Relaxed structures: Ta3NbS8

Biaxial strain was applied to a sheet of Ta3NbS8 in its plane. Positive strain is tensile. Only the atoms relaxed in the strained cells.

A sheet of Ta3NbS8, +1% biaxial strain in its plane, relaxed in PBEsol:
12
Lattice="6.6659 0 0 -3.3329 5.7728 0 0 0 16.1345" pbc="T T F"
S 0 1.922 6.511
S -1.669 4.812 6.511
S 1.669 4.812 6.511
S 3.333 1.924 6.556
Nb 0 0 8.067
Ta -1.625 2.911 8.067
Ta 1.625 2.911 8.067
Ta 0 5.725 8.067
S 0 1.922 9.624
S 3.333 1.924 9.578
S -1.669 4.812 9.624
S 1.669 4.812 9.624

A sheet of Ta3NbS8, +2% biaxial strain in its plane, relaxed in PBEsol:
12
Lattice="6.7318 0 0 -3.3659 5.83 0 0 0 16.1345" pbc="T T F"
S 0 1.94 6.52
S -1.686 4.86 6.52
S 1.686 4.86 6.52
S 3.366 1.943 6.569
Nb 0 0 8.067
Ta -1.636 2.942 8.067
Ta 1.636 2.942 8.067
Ta 0 5.776 8.067
S 0 1.94 9.614
S 3.366 1.943 9.566
S -1.686 4.86 9.614
S 1.686 4.86 9.614

A sheet of Ta3NbS8, +3% biaxial strain in its plane, relaxed in PBEsol:
12
Lattice="6.7978 0 0 -3.3989 5.8871 0 0 0 16.1345" pbc="T T F"
S 0 1.959 6.53
S -1.702 4.907 6.53
S 1.702 4.907 6.53
S 3.399 1.962 6.579
Nb 0 0 8.067
Ta -1.651 2.972 8.067
Ta 1.651 2.972 8.067
Ta 0 5.831 8.067
S 0 1.959 9.605
S 3.399 1.962 9.556
S -1.702 4.907 9.605
S 1.702 4.907 9.605
